Relaxed structures: TaWN2

Biaxial strain was applied to TaWN2 in the (010) plane. Positive strain is tensile. Indices refer to the conventional cell of the ordered crystal (Pmm2). On the hexagonal axes of the simpler crystal in which Ta and W aren't told apart, (010) is of the type {11-20}. The atoms and the rest of the lattice relaxed, so that the only stress is the imposed one.

TaWN2 (Pmm2), relaxed in vdW-DF2 (SIESTA):
{"group": "Pmm2", "cell": {"a": 2.951, "b": 2.978, "c": 5.143}, "sites": [["N", "1a", 0, 0, 0.6649], ["N", "1b", 0, 0.5, 0.1665], ["Ta", "1d", 0.5, 0.5, 0.499], ["W", "1c", 0.5, 0, 0.0029]]}

TaWN2 (Pmm2), +1% biaxial strain in the (010) plane, relaxed in PBE (VASP):
{"group": "Pmm2", "cell": {"a": 2.901, "b": 2.922, "c": 5.091}, "sites": [["N", "1a", 0, 0, 0.3327], ["N", "1c", 0.5, 0, 0.8347], ["Ta", "1d", 0.5, 0.5, 0.5012], ["W", "1b", 0, 0.5, 0.9981]]}

TaWN2 (Pmm2), +2% biaxial strain in the (010) plane, relaxed in PBE (VASP):
{"group": "Pmm2", "cell": {"a": 2.886, "b": 2.951, "c": 5.142}, "sites": [["N", "1a", 0, 0, 0.3329], ["N", "1c", 0.5, 0, 0.8345], ["Ta", "1d", 0.5, 0.5, 0.5013], ["W", "1b", 0, 0.5, 0.9979]]}

TaWN2 (Pmm2), +3% biaxial strain in the (010) plane, relaxed in PBE (VASP):
{"group": "Pmm2", "cell": {"a": 2.87, "b": 2.98, "c": 5.192}, "sites": [["N", "1a", 0, 0, 0.3334], ["N", "1c", 0.5, 0, 0.8344], ["Ta", "1d", 0.5, 0.5, 0.5012], ["W", "1b", 0, 0.5, 0.9976]]}

TaWN2 (Pmm2), +3% biaxial strain in the (010) plane, relaxed in r2SCAN (VASP):
{"group": "Pmm2", "cell": {"a": 2.86, "b": 2.968, "c": 5.171}, "sites": [["N", "1a", 0, 0, 0.3335], ["N", "1c", 0.5, 0, 0.8345], ["Ta", "1d", 0.5, 0.5, 0.5013], ["W", "1b", 0, 0.5, 0.9974]]}

TaWN2 (Pmm2), +3% biaxial strain in the (010) plane, relaxed in vdW-DF2 (SIESTA):
{"group": "Pmm2", "cell": {"a": 2.93, "b": 3.04, "c": 5.297}, "sites": [["N", "1a", 0, 0, 0.3366], ["N", "1c", 0.5, 0, 0.8329], ["Ta", "1d", 0.5, 0.5, 0.5012], ["W", "1b", 0, 0.5, 0.9959]]}

TaWN2 (Pmm2), +3% biaxial strain in the (010) plane, other dimensions held, relaxed in PBE (VASP):
{"group": "Pmm2", "cell": {"a": 2.919, "b": 2.98, "c": 5.192}, "sites": [["N", "1a", 0, 0, 0.3338], ["N", "1c", 0.5, 0, 0.8345], ["Ta", "1d", 0.5, 0.5, 0.5012], ["W", "1b", 0, 0.5, 0.9972]]}
